Relaxed structures from a DFT study of Be on Ti's site in TiO2 (I41/amd)

They can include metastable forms and reference structures, such as a clean host or a free molecule. Learned potentials proposed many of the starting structures, and made any amorphous part.

A periodic cell (BeO96Ti47, charge +1, atomic moments summing to 0.9 μB), relaxed in r2SCAN:
144
Lattice="0 -7.5551 9.58 0 7.5551 9.58 -11.3326 -7.5551 0" pbc="T T T"
O -3.717 -2.821 0.801
Ti -7.568 -4.708 1.204
O -5.651 -4.702 1.608
O -1.837 -0.813 1.598
O -11.328 -8.597 3.231
O -7.546 -4.757 3.195
O -3.776 -4.725 3.194
O -3.752 -0.95 3.178
Ti -9.432 -8.497 3.627
Ti -9.449 -4.727 3.586
Ti -5.671 -4.724 3.589
Ti -5.649 -0.953 3.592
Ti -1.893 -0.926 3.621
O -9.49 -6.605 4.005
O -5.666 -6.62 3.996
O -5.659 -2.837 4.002
O -1.895 -2.843 3.999
O -1.82 0.958 3.986
O -9.437 -8.502 5.589
O -9.473 -4.718 5.591
O -5.666 -4.726 5.582
O -1.863 -4.743 5.583
O -5.65 -0.953 5.581
O -1.896 -0.941 5.58
O -1.842 2.835 5.576
Ti -9.444 -10.414 5.993
Ti -9.447 -6.607 5.989
Ti -5.701 -6.617 5.97
Ti -9.419 -2.841 5.988
Ti -5.653 -2.841 5.991
Ti -1.881 -2.841 5.977
Ti -5.628 0.941 5.973
Ti -1.885 0.982 5.968
O -7.568 -6.599 6.392
O -3.803 -6.616 6.374
O -7.55 -2.853 6.411
O -11.327 -2.795 6.422
O -3.765 -2.846 6.397
O 0.001 -2.832 6.398
O 0.001 0.93 6.403
O -3.763 0.958 6.39
O -1.887 -6.631 7.934
O -9.459 -10.441 7.985
O -9.45 -6.598 7.979
O -5.675 -6.621 7.97
O -1.868 -2.883 7.987
O -9.451 -2.805 7.997
O -5.662 -2.82 7.982
O -5.656 0.938 7.975
O -1.883 0.971 7.975
O -1.873 4.741 7.986
Ti -7.545 -10.388 8.384
Ti -7.561 -6.605 8.394
Ti -3.805 -6.599 8.384
Ti -11.33 -2.882 8.358
Ti -7.544 -2.829 8.396
Ti -3.773 -2.841 8.388
Ti -0.002 -2.692 8.395
Ti -3.767 0.949 8.393
Ti -7.529 0.956 8.387
Ti -0.006 0.979 8.359
O -0.016 -4.859 8.653
O -7.584 -8.497 8.778
O -3.763 -8.497 8.784
O -11.328 -4.721 8.806
O -7.553 -4.714 8.796
O -3.769 -4.727 8.766
O -7.561 -0.935 8.791
O -3.744 -0.941 8.778
O -0.011 -0.924 8.77
O -3.778 2.841 8.796
O 0.001 6.643 8.949
O -11.331 -13.005 9.856
O -11.281 -10.432 10.321
O -7.498 -10.377 10.357
O -11.327 -6.663 10.369
O -7.546 -6.612 10.368
O -3.815 -6.61 10.351
O -11.331 -2.927 10.434
O -7.605 -2.819 10.385
O -3.818 -2.827 10.357
O -3.777 0.944 10.37
O -7.552 0.958 10.363
Ti -11.328 -8.563 10.825
Ti -7.529 -8.5 10.769
Ti -3.759 -8.482 10.769
Ti -11.328 -4.858 10.844
Ti -7.533 -4.718 10.788
Ti -3.742 -4.72 10.786
Ti -7.57 -0.927 10.774
Ti -3.793 -0.949 10.765
Ti -3.787 2.838 10.781
Ti -11.33 -1.211 10.874
Be -10.956 -11.787 11.099
O -9.393 -12.157 11.192
O -9.429 -8.526 11.185
O -5.641 -8.499 11.18
O -9.445 -4.757 11.195
O -5.687 -4.712 11.198
O -1.964 -4.728 11.185
O -1.887 -0.985 11.174
O -5.685 -0.934 11.176
O -9.49 -0.818 11.181
O -1.884 2.799 11.194
O -11.289 -12.148 12.645
O -11.325 -8.53 12.762
O -7.531 -8.505 12.756
O -11.331 -4.765 12.785
O -7.557 -4.725 12.779
O -3.785 -4.73 12.79
O -3.789 -0.961 12.751
O -7.574 -0.948 12.758
Ti -1.838 -4.721 13.05
Ti -9.409 -8.52 13.162
Ti -9.419 -4.72 13.17
Ti -5.644 -4.724 13.166
Ti -5.672 -0.956 13.169
Ti -1.91 -0.98 13.163
Ti -1.904 2.831 13.17
O -9.399 -10.386 13.596
O -9.409 -6.626 13.562
O -5.656 -6.621 13.58
O -9.43 -2.841 13.58
O -5.675 -2.834 13.582
O -1.895 -2.849 13.567
O -1.918 0.926 13.552
O -1.937 -0.97 15.138
O -9.391 -8.51 15.156
O -9.471 -4.737 15.165
O -5.67 -4.727 15.166
O -5.679 -0.952 15.158
Ti -9.353 -6.632 15.517
Ti -1.98 0.925 15.502
Ti -1.903 -2.866 15.55
Ti -5.667 -2.844 15.567
O -0.001 0.789 15.861
O -7.529 -6.612 15.964
O -3.773 -2.86 15.982
O -7.56 -2.843 15.979
O -9.451 -6.615 17.522
O -5.661 -2.819 17.559
Ti -0.008 0.743 17.686
Ti -3.773 -2.826 17.97
O -7.557 -4.723 18.36

A periodic cell (BeO96Ti47, charge +3, atomic moments summing to 0.9 μB), relaxed in r2SCAN:
144
Lattice="0 -7.5551 9.58 0 7.5551 9.58 -11.3326 -7.5551 0" pbc="T T T"
O -3.785 -2.819 0.801
Ti -11.314 -8.459 1.21
Ti -7.542 -4.746 1.181
O -5.669 -4.74 1.619
O -1.875 -0.911 1.588
O -11.33 -8.47 3.159
O -3.747 -4.706 3.186
O -3.781 -0.887 3.17
O -7.477 -4.673 3.258
Ti -9.428 -8.452 3.575
Ti -9.205 -4.701 3.642
Ti -5.551 -4.708 3.632
Ti -1.897 -0.896 3.568
O -9.583 -6.55 3.998
O -5.628 -6.595 4.012
O -5.625 -2.811 4.002
O -1.916 -2.8 3.97
O -1.857 0.981 4.018
O -9.363 -8.46 5.547
O -9.415 -4.715 5.627
O -5.654 -4.707 5.591
O -1.853 -4.687 5.577
O -5.675 -0.927 5.58
O -1.958 -0.911 5.563
O -1.924 2.846 5.615
Ti -9.36 -10.358 5.911
Ti -1.981 -2.793 5.913
Ti -9.444 -6.597 6.004
Ti -5.669 -6.598 6.002
Ti -9.459 -2.83 6.006
Ti -5.702 -2.808 5.979
Ti -1.92 0.951 6.006
O -0.003 -2.635 6.25
O -7.558 -6.584 6.407
O -3.776 -6.58 6.406
O -7.566 -2.825 6.387
O -3.798 -2.819 6.387
O -0.013 0.922 6.431
O -3.789 0.967 6.414
O -0.012 4.719 6.406
O -9.452 -10.351 7.911
O -1.882 -2.826 7.936
O -9.463 -6.665 7.992
O -5.663 -6.617 7.996
O -1.867 -6.561 7.965
O -9.451 -2.854 7.977
O -5.673 -2.828 7.976
O -5.682 0.944 7.986
O -1.891 0.911 8.003
O -1.904 4.684 8.004
Ti -0.013 -2.617 8.077
Ti -0.013 4.643 8.35
O -11.311 -12.214 8.413
Ti -7.557 -10.392 8.381
Ti -7.548 -6.63 8.388
Ti -3.762 -6.6 8.374
Ti -7.56 -2.838 8.387
Ti -3.798 -2.827 8.379
Ti -7.567 0.928 8.375
Ti -3.798 0.938 8.399
Ti -0.009 0.961 8.367
O -0.044 6.53 8.735
O -7.555 -8.519 8.791
O -3.779 -8.482 8.791
O -7.57 -4.736 8.787
O -3.796 -4.713 8.787
O -3.784 -0.95 8.796
O -7.576 -0.947 8.782
O -3.799 2.832 8.804
O -0.002 2.801 8.807
O -0.016 -0.986 8.956
O -11.204 -11.635 9.613
O -11.215 -14.167 10.201
O -7.574 -10.413 10.374
O -7.629 -6.631 10.38
O -3.663 -6.575 10.386
O -11.313 -2.8 10.365
O -7.549 -2.837 10.365
O -3.778 -2.845 10.37
O -7.545 0.94 10.368
O -3.732 0.936 10.388
O 0.001 1.021 10.443
Ti -7.598 -4.735 10.746
Ti -7.571 -8.522 10.776
Ti -3.779 -8.486 10.773
Ti -3.877 -4.725 10.758
Ti -7.534 -0.953 10.771
Ti -3.761 -0.955 10.783
Ti -3.78 2.833 10.759
Ti -0.012 2.955 10.828
Be -10.88 -12.801 10.854
Ti -0.012 -0.689 10.889
O -9.499 -8.635 11.18
O -5.677 -8.465 11.168
O -9.451 -4.696 11.187
O -5.685 -4.749 11.153
O -1.853 -1.051 11.193
O -5.651 -0.954 11.185
O -9.433 -0.934 11.173
O -1.885 2.869 11.186
O -1.808 -4.183 11.284
O -9.456 -12.384 11.35
O -0.653 -4.822 11.952
O -7.574 -8.547 12.755
O -3.827 -4.77 12.751
O -11.327 -4.683 12.779
O -7.562 -4.7 12.755
O -7.549 -0.866 12.763
O -3.763 -0.943 12.767
O -0.007 -0.837 12.82
Ti -9.441 -8.522 13.184
Ti -5.669 -8.481 13.161
Ti -9.436 -4.714 13.175
Ti -5.734 -4.713 13.204
Ti -2.061 -4.692 13.25
Ti -1.905 -0.951 13.21
Ti -5.662 -0.919 13.175
Ti -1.866 2.842 13.178
O -9.419 -2.8 13.541
O -9.59 -10.421 13.576
O -9.412 -6.606 13.552
O -5.715 -6.604 13.58
O -5.662 -2.818 13.571
O -1.829 -2.821 13.643
O -1.909 0.961 13.574
O -9.413 -8.505 15.146
O -9.477 -4.698 15.147
O -5.659 -4.71 15.148
O -5.671 -0.93 15.165
O -1.921 -0.924 15.187
Ti -9.433 -6.599 15.529
Ti -5.675 -6.608 15.57
Ti -5.645 -2.811 15.558
Ti -1.907 -2.798 15.606
Ti -1.896 0.982 15.551
O -11.328 -6.644 15.915
O -7.558 -6.578 15.971
O -7.538 -2.844 15.955
O -3.785 -2.811 15.989
O -9.456 -6.612 17.522
O -5.68 -2.85 17.559
Ti -11.329 -6.835 17.878
Ti -3.798 -2.825 17.984
O -7.617 -4.728 18.39

A periodic cell (BeO96Ti47, charge -2), relaxed in r2SCAN:
144
Lattice="0 -7.5551 9.58 0 7.5551 9.58 -11.3326 -7.5551 0" pbc="T T T"
O -3.778 -2.829 0.789
Ti -11.329 -8.393 1.18
Ti -7.637 -4.72 1.213
O -5.679 -4.721 1.585
O -1.89 -0.932 1.605
O -7.568 -4.728 3.149
O -3.792 -4.722 3.178
O -3.781 -0.951 3.183
O 0 -0.923 3.191
Ti -9.453 -8.491 3.593
Ti -9.544 -4.719 3.551
Ti -5.702 -4.724 3.561
Ti -1.88 -0.935 3.593
O -9.416 -6.613 4.001
O -5.676 -6.608 3.995
O -5.682 -2.837 3.994
O -1.893 -2.833 3.992
O -1.918 0.943 3.997
O -9.449 -8.499 5.576
O -9.405 -4.722 5.603
O -5.676 -4.723 5.576
O -1.902 -4.722 5.572
O -5.666 -0.948 5.577
O -1.877 -0.948 5.577
O -1.93 2.831 5.619
Ti -9.443 -10.379 5.983
Ti -9.45 -6.588 5.979
Ti -5.66 -6.607 5.989
Ti -9.449 -2.844 5.98
Ti -5.667 -2.839 5.985
Ti -1.884 -2.834 5.978
Ti -1.883 0.97 5.973
O -11.33 -6.605 6.388
O -7.55 -6.629 6.4
O -3.771 -6.614 6.398
O 0 -2.855 6.387
O -7.553 -2.817 6.4
O -3.78 -2.829 6.392
O -3.78 0.92 6.398
O 0 4.708 6.387
O -9.434 -10.33 7.959
O -9.445 -6.628 7.978
O -5.662 -6.6 7.975
O -1.879 -6.575 7.985
O -1.887 -2.856 7.973
O -9.445 -2.822 7.979
O -5.666 -2.84 7.974
O -1.887 0.941 7.977
O -5.668 0.954 7.977
O -1.887 4.722 7.978
Ti -7.555 -10.392 8.377
Ti -7.559 -6.613 8.38
Ti -3.77 -6.591 8.387
Ti 0.001 -6.571 8.449
Ti -0.003 -2.858 8.389
Ti -7.563 -2.835 8.383
Ti -3.779 -2.842 8.386
Ti -7.562 0.947 8.38
Ti -3.77 0.945 8.378
Ti -0.002 0.935 8.413
Ti -0.004 4.734 8.413
O -11.19 -12.258 8.808
O -7.532 -8.499 8.792
O -3.77 -8.492 8.788
O -11.33 -4.728 8.778
O -7.56 -4.724 8.784
O -3.772 -4.717 8.786
O -0.02 -0.965 8.796
O -7.538 -0.946 8.791
O -3.775 -0.945 8.785
O -3.776 2.836 8.782
O -0.011 6.623 8.784
O -11.301 -14.145 10.369
Be -10.948 -12.099 10.414
O -11.281 -10.436 10.373
O -7.567 -10.39 10.366
O -7.56 -6.613 10.37
O -3.782 -6.608 10.371
O -7.559 -2.834 10.369
O -3.79 -2.828 10.368
O -7.573 0.946 10.368
O -3.775 0.944 10.367
O -0.001 0.932 10.365
O -0.003 4.72 10.36
Ti -7.558 -8.5 10.778
Ti -3.771 -8.492 10.777
Ti -7.536 -4.724 10.785
Ti -3.689 -4.718 10.807
Ti 0.001 -1.044 10.761
Ti -7.56 -0.945 10.777
Ti -3.772 -0.945 10.776
Ti -3.801 2.836 10.777
Ti -0.002 2.835 10.767
O -9.518 -12.258 11.163
O -9.443 -8.5 11.184
O -5.667 -8.503 11.182
O -9.449 -4.725 11.185
O -5.679 -4.721 11.185
O -1.889 -4.71 11.203
O -1.888 -0.967 11.181
O -9.44 -0.949 11.185
O -5.667 -0.939 11.182
O -1.897 2.83 11.181
O -7.555 -8.488 12.762
O -7.566 -4.723 12.767
O -3.801 -4.724 12.77
O -7.553 -0.952 12.763
O -0.002 -0.972 12.767
O -3.779 -0.93 12.761
O -0.009 2.835 12.767
O 0.001 -4.709 13.037
Ti -5.652 -4.722 13.149
Ti -1.823 -4.723 13.072
Ti -9.452 -8.502 13.173
Ti -5.667 -8.499 13.17
Ti -9.451 -4.721 13.166
Ti -1.883 -0.956 13.179
Ti -5.668 -0.943 13.169
Ti -1.898 2.829 13.162
O -9.408 -10.381 13.582
O -9.457 -6.611 13.577
O -5.674 -6.612 13.58
O -9.451 -2.831 13.575
O -5.67 -2.831 13.578
O -1.926 -2.833 13.582
O -1.887 0.942 13.575
O -9.456 -8.497 15.158
O -9.434 -4.721 15.161
O -5.655 -4.722 15.164
O -5.662 -0.942 15.157
O -1.872 -0.942 15.16
Ti -9.462 -6.61 15.571
Ti -5.668 -6.607 15.567
Ti -1.879 -2.872 15.553
Ti -5.657 -2.838 15.564
Ti -1.868 0.937 15.568
O -7.554 -6.613 15.971
O -7.548 -2.835 15.966
O -3.777 -2.809 15.979
O 0 0.973 15.976
O -9.439 -6.652 17.55
O -5.665 -2.839 17.556
Ti -3.767 -2.824 17.96
O -7.595 -4.721 18.358

A periodic cell (BeO48Ti23, charge -2), relaxed in r2SCAN:
72
Lattice="0 0 9.58 -7.5551 7.5551 0 -9.4438 -1.8888 4.79" pbc="T T T"
Ti -3.662 2.82 1.193
Ti -7.569 6.734 1.199
O -5.671 2.834 1.604
O -9.452 6.61 1.613
O -7.55 2.826 3.194
O -3.749 2.83 3.153
O -11.328 6.589 3.19
O -7.559 6.598 3.206
Ti -5.671 -0.938 3.588
Ti -5.644 2.833 3.552
Ti -9.442 6.588 3.636
Ti -9.432 2.758 3.661
O -5.65 0.947 3.98
O -1.89 0.939 3.99
O -13.221 4.719 3.997
O -9.446 4.691 4.034
O -5.646 4.718 3.994
O -9.439 0.943 4.061
O -9.447 -0.898 5.639
O -5.673 -0.946 5.574
O -13.219 2.836 5.572
O -9.434 2.785 5.643
O -5.671 2.842 5.572
O -9.444 6.614 5.581
Ti -1.908 0.927 5.989
Be -9.432 0.954 5.997
Ti -5.786 0.958 5.985
Ti -9.433 4.6 5.989
Ti -13.222 4.722 5.987
Ti -5.669 4.724 5.986
O -11.292 0.943 6.337
O -7.601 0.945 6.336
O -3.778 0.949 6.396
O -15.109 4.728 6.402
O -11.335 4.718 6.401
O -7.551 4.734 6.402
O -9.442 0.941 7.908
O -5.694 0.943 7.943
O -1.89 0.95 7.987
O -13.219 4.719 7.978
O -9.437 4.728 7.996
O -5.667 4.733 7.978
Ti -11.261 0.929 8.311
Ti -3.797 0.94 8.344
Ti -7.622 0.955 8.315
Ti -15.116 4.73 8.387
Ti -11.325 4.71 8.387
Ti -7.555 4.741 8.421
O -7.563 -0.942 8.783
O -11.318 2.826 8.783
O -7.555 2.835 8.777
O -3.789 2.826 8.771
O -11.345 6.611 8.783
O -7.55 6.637 8.822
O -11.319 0.943 10.353
O -7.571 0.948 10.352
O -3.785 0.938 10.362
O -15.112 4.728 10.365
O -11.334 4.719 10.364
O -7.561 4.722 10.37
Ti -7.591 -0.906 10.779
Ti -11.302 2.796 10.778
Ti -7.54 2.856 10.776
Ti -11.332 6.61 10.778
O -9.448 -0.928 11.202
O -5.671 -0.94 11.191
O -13.22 2.834 11.189
O -9.444 2.82 11.203
O -7.558 -0.933 12.772
O -11.327 2.816 12.773
Ti -9.453 -0.877 13.243
Ti -13.214 2.824 13.168

A periodic cell (BeO48Ti23), relaxed in r2SCAN:
72
Lattice="0 0 9.58 -7.5551 7.5551 0 -9.4438 -1.8888 4.79" pbc="T T T"
Ti -3.748 2.813 1.215
Ti -7.555 6.326 1.285
O -5.69 2.77 1.644
O -9.391 6.705 1.604
O -7.558 2.802 3.224
O -3.786 2.765 3.236
O -7.547 6.504 3.241
O -11.302 6.591 3.177
Ti -5.638 -0.968 3.599
Ti -5.628 2.801 3.604
Ti -9.438 6.641 3.635
Ti -9.442 2.868 3.654
O -9.464 0.849 3.794
O -5.687 0.908 4.011
O -1.83 0.941 3.977
O -13.171 4.708 4.011
O -9.456 4.694 4.01
O -5.641 4.696 4.003
O -9.434 0.101 5.062
O -5.641 -0.966 5.587
O -13.342 2.832 5.584
O -9.37 2.753 5.575
O -5.636 2.826 5.599
O -9.469 6.585 5.574
Ti -5.683 0.921 5.995
Ti -1.928 0.961 5.964
Ti -13.219 4.701 5.988
Ti -9.443 4.66 5.993
Ti -5.629 4.679 5.987
Be -9.086 1.29 6.234
O -7.488 1.043 6.421
O -3.771 0.963 6.387
O -11.435 1.056 6.42
O -11.324 4.649 6.396
O -7.546 4.714 6.428
O -15.146 4.818 6.401
O -9.399 0.977 7.838
O -1.886 0.843 7.943
O -5.643 0.872 7.998
O -13.211 4.686 7.97
O -9.42 4.714 7.983
O -5.667 4.747 7.992
Ti -11.273 0.959 8.267
Ti -7.559 0.901 8.35
Ti -3.779 0.93 8.387
Ti -7.529 4.641 8.377
Ti -15.092 4.695 8.389
Ti -11.319 4.693 8.397
O -7.559 -0.977 8.775
O -11.312 2.812 8.803
O -7.52 2.816 8.814
O -3.758 2.813 8.78
O -11.318 6.574 8.79
O -7.542 6.649 8.986
O -11.308 0.925 10.381
O -7.575 0.883 10.371
O -3.767 0.923 10.36
O -7.575 4.607 10.443
O -15.078 4.693 10.364
O -11.27 4.7 10.381
Ti -7.495 -1.008 10.769
Ti -11.305 2.779 10.793
Ti -11.293 6.593 10.765
Ti -7.544 2.678 10.855
O -9.426 -1.008 11.131
O -5.629 -0.956 11.171
O -9.444 2.747 11.228
O -13.211 2.819 11.201
O -7.521 -1.044 12.733
O -11.333 2.822 12.793
Ti -9.442 -1.058 13.021
Ti -13.201 2.809 13.192

A periodic cell (BeO48Ti23, charge +4, net moment 2 μB), relaxed in HSE06:
72
Lattice="0 0 9.58 -7.5551 7.5551 0 -9.4438 -1.8888 4.79" pbc="T T T"
Ti -4.043 2.87 1.154
Ti -7.5 6.553 1.218
O -5.748 2.799 1.572
O -9.408 6.623 1.654
O -3.84 2.819 3.14
O -7.599 2.867 3.148
O -11.296 6.636 3.21
O -7.544 6.599 3.184
Ti -9.518 3.081 3.387
Ti -5.632 -0.953 3.609
Ti -9.418 6.731 3.565
O -9.402 1.011 3.668
Ti -5.792 2.833 3.676
O -1.83 1.021 4.019
O -13.229 4.723 4.034
O -5.67 4.71 4.026
O -5.699 0.939 4.065
O -9.46 4.715 4.183
O -9.232 1.561 4.832
O -9.296 -0.984 5.455
O -5.597 -0.949 5.6
O -13.237 2.83 5.604
O -5.722 2.817 5.582
O -9.449 6.744 5.627
Be -8.854 0.377 6.031
Ti -5.586 0.907 6.002
Ti -1.836 1.075 6.05
Ti -13.208 4.724 6.012
Ti -5.732 4.732 5.997
Ti -9.471 5.048 6.098
O -7.624 4.632 6.393
O -15.093 4.706 6.432
O -11.303 4.66 6.42
O -3.742 0.986 6.459
O -11.091 1.431 6.505
O -7.499 0.803 6.616
O -10.091 0.888 7.142
O -1.805 1.026 7.996
O -5.712 4.676 7.97
O -13.209 4.766 7.986
O -9.465 4.783 8.008
O -5.532 0.97 8.085
Ti -3.609 0.98 8.444
Ti -7.581 4.591 8.377
Ti -15.094 4.716 8.409
Ti -11.354 4.785 8.414
Ti -7.232 0.892 8.461
Ti -11.592 1.011 8.533
O -7.576 -0.94 8.827
O -7.691 2.75 8.779
O -11.325 2.87 8.84
O -3.794 2.866 8.824
O -7.574 6.512 8.759
O -11.27 6.667 8.843
O -7.515 4.689 10.337
O -7.576 0.942 10.416
O -11.42 1.014 10.4
O -3.626 1.02 10.425
O -15.133 4.716 10.382
O -11.413 4.786 10.385
Ti -7.637 2.803 10.745
Ti -7.531 -0.956 10.801
Ti -11.471 2.968 10.782
Ti -11.323 6.684 10.809
O -9.501 3.018 11.139
O -9.421 -0.926 11.189
O -5.635 -0.867 11.217
O -13.278 2.873 11.214
O -7.524 -0.988 12.766
O -11.359 2.864 12.766
Ti -9.36 -1.207 13.156
Ti -13.286 2.863 13.193

A periodic cell (BeO48Ti23, charge +3, net moment 1 μB), relaxed in HSE06:
72
Lattice="0 0 9.58 -7.5551 7.5551 0 -9.4438 -1.8888 4.79" pbc="T T T"
Ti -3.877 2.865 1.196
Ti -7.509 6.568 1.218
O -5.674 2.808 1.599
O -9.41 6.613 1.656
O -7.578 2.862 3.144
O -3.84 2.788 3.185
O -11.3 6.627 3.212
O -7.549 6.594 3.19
Ti -9.505 3.072 3.365
Ti -5.638 -0.955 3.605
Ti -9.425 6.727 3.578
O -9.4 1.009 3.673
Ti -5.749 2.829 3.652
O -1.871 0.994 4.044
O -13.227 4.725 4.028
O -5.662 4.711 4.024
O -5.713 0.936 4.06
O -9.454 4.706 4.187
O -9.293 1.564 4.845
O -9.308 -0.991 5.44
O -5.608 -0.943 5.596
O -13.257 2.844 5.596
O -5.723 2.815 5.589
O -9.444 6.732 5.644
Ti -5.625 0.914 5.996
Ti -1.848 1.103 6.028
Ti -13.211 4.727 6.009
Ti -5.715 4.72 5.993
Be -8.99 0.392 6.099
Ti -9.471 5.037 6.095
O -7.617 4.644 6.395
O -15.099 4.72 6.434
O -11.312 4.699 6.422
O -3.753 1.003 6.452
O -11.263 1.496 6.53
O -7.545 0.787 6.602
O -10.136 0.838 7.159
O -1.816 1.013 7.991
O -5.7 4.678 7.967
O -13.22 4.775 7.985
O -9.465 4.775 8.01
O -5.555 0.975 8.066
Ti -7.259 0.899 8.439
Ti -11.528 1.019 8.437
Ti -3.623 0.983 8.432
Ti -7.578 4.592 8.375
Ti -15.101 4.718 8.412
Ti -11.36 4.778 8.411
O -7.594 -0.933 8.825
O -7.657 2.756 8.784
O -3.763 2.865 8.832
O -7.582 6.507 8.758
O -11.284 6.668 8.838
O -11.363 2.893 8.854
O -7.482 4.694 10.336
O -7.551 0.948 10.416
O -11.328 1.024 10.38
O -3.626 1.008 10.419
O -15.119 4.714 10.382
O -11.403 4.789 10.387
Ti -7.54 -0.948 10.797
Ti -7.541 2.81 10.768
Ti -11.443 2.945 10.772
Ti -11.322 6.669 10.808
O -9.471 3.03 11.134
O -9.421 -0.934 11.187
O -5.637 -0.867 11.217
O -13.263 2.848 11.213
O -7.529 -0.998 12.762
O -11.345 2.871 12.767
Ti -9.374 -1.209 13.151
Ti -13.274 2.854 13.193

A periodic cell (BeO48Ti23, charge +2), relaxed in HSE06:
72
Lattice="0 0 9.58 -7.5551 7.5551 0 -9.4438 -1.8888 4.79" pbc="T T T"
Ti -3.903 2.789 1.121
Ti -7.556 6.307 1.28
O -5.684 2.795 1.608
O -9.407 6.704 1.587
O -3.662 2.843 3.027
O -7.551 2.721 3.218
O -7.555 6.503 3.201
O -11.315 6.594 3.152
Ti -5.65 -0.954 3.59
Ti -5.604 2.817 3.58
Ti -9.449 6.674 3.579
Ti -9.447 2.936 3.701
O -5.595 0.94 3.991
O -1.825 0.946 3.957
O -13.207 4.723 4
O -9.451 4.696 3.979
O -5.617 4.69 3.991
O -9.827 0.703 4.26
O -5.649 2.832 5.545
O -9.483 6.6 5.523
O -5.696 -0.953 5.553
O -10.017 0.374 5.613
O -13.244 2.818 5.553
O -9.344 2.858 5.606
Ti -1.995 0.932 5.941
Ti -5.717 0.931 5.961
Ti -13.224 4.71 5.973
Ti -9.44 4.735 6.034
Ti -5.628 4.688 5.987
O -11.253 0.796 6.203
O -7.53 1.019 6.424
O -3.799 0.962 6.352
Be -9.013 1.539 6.421
O -11.328 4.702 6.402
O -7.528 4.742 6.439
O -15.139 4.758 6.396
O -1.932 0.837 7.888
O -9.414 1.151 7.94
O -13.227 4.712 7.944
O -5.663 0.869 7.952
O -9.418 4.719 7.965
O -5.658 4.739 7.975
Ti -7.515 0.875 8.373
Ti -3.794 0.902 8.362
Ti -11.223 0.975 8.376
Ti -7.505 4.601 8.361
Ti -15.093 4.686 8.371
Ti -11.34 4.703 8.373
O -7.588 -0.969 8.786
O -11.349 2.841 8.807
O -7.485 2.816 8.814
O -3.784 2.802 8.757
O -11.328 6.571 8.791
O -7.538 6.727 8.983
O -11.301 0.926 10.302
O -3.844 0.903 10.315
O -15.08 4.69 10.344
O -7.566 0.887 10.362
O -7.594 4.613 10.419
O -11.279 4.7 10.374
Ti -7.48 -1.018 10.768
Ti -11.329 2.834 10.788
Ti -11.298 6.588 10.759
Ti -7.626 2.669 10.854
O -9.449 -1.042 11.157
O -5.656 -0.991 11.184
O -9.447 2.738 11.249
O -13.197 2.809 11.202
O -7.567 -0.887 12.745
O -11.319 2.817 12.783
Ti -9.474 -1.07 12.962
Ti -13.183 2.83 13.184

A periodic cell (BeO48Ti23, charge +1, net moment 1 μB), relaxed in HSE06:
72
Lattice="0 0 9.58 -7.5551 7.5551 0 -9.4438 -1.8888 4.79" pbc="T T T"
Ti -3.776 2.82 1.224
Ti -7.56 6.296 1.292
O -9.398 6.705 1.597
O -5.724 2.774 1.665
O -7.605 2.746 3.228
O -3.82 2.813 3.23
O -7.567 6.52 3.215
O -11.318 6.612 3.161
Ti -5.644 -0.957 3.606
Ti -5.656 2.807 3.606
Ti -9.463 3.002 3.642
Ti -9.455 6.704 3.612
O -9.46 0.779 3.89
O -5.679 0.915 4.027
O -1.855 0.977 3.983
O -13.188 4.717 4.014
O -9.466 4.749 3.996
O -5.688 4.699 4.015
O -9.441 0.22 5.069
O -9.387 2.825 5.547
O -9.505 6.609 5.544
O -5.683 -0.96 5.576
O -13.315 2.837 5.578
O -5.652 2.83 5.593
Ti -5.705 0.929 5.998
Ti -1.984 0.994 5.96
Ti -13.229 4.706 5.984
Ti -9.459 4.727 6.025
Ti -5.632 4.678 5.992
Be -9.071 1.455 6.321
O -11.471 0.984 6.435
O -3.787 0.964 6.399
O -7.508 1.059 6.43
O -11.337 4.69 6.41
O -7.552 4.734 6.439
O -15.16 4.777 6.402
O -1.879 0.925 7.938
O -9.412 1.072 7.858
O -5.661 0.88 7.986
O -13.233 4.697 7.957
O -9.437 4.698 7.97
O -5.678 4.727 7.982
Ti -11.308 0.988 8.259
Ti -7.58 0.899 8.358
Ti -3.812 0.946 8.399
Ti -7.533 4.604 8.36
Ti -15.105 4.685 8.385
Ti -11.346 4.706 8.4
O -7.575 -0.971 8.782
O -11.351 2.83 8.815
O -7.513 2.81 8.828
O -3.788 2.82 8.799
O -11.311 6.592 8.795
O -7.556 6.625 8.964
O -3.806 0.923 10.35
O -15.05 4.691 10.345
O -11.301 0.933 10.383
O -7.615 0.877 10.368
O -7.586 4.604 10.436
O -11.302 4.712 10.368
Ti -7.455 -1.014 10.748
Ti -11.319 2.792 10.791
Ti -11.288 6.599 10.754
Ti -7.569 2.665 10.863
O -9.44 -1.12 11.111
O -5.64 -0.956 11.183
O -13.213 2.816 11.222
O -9.462 2.804 11.233
O -7.556 -0.987 12.725
O -11.331 2.787 12.802
Ti -9.453 -1.182 12.904
Ti -13.211 2.811 13.198
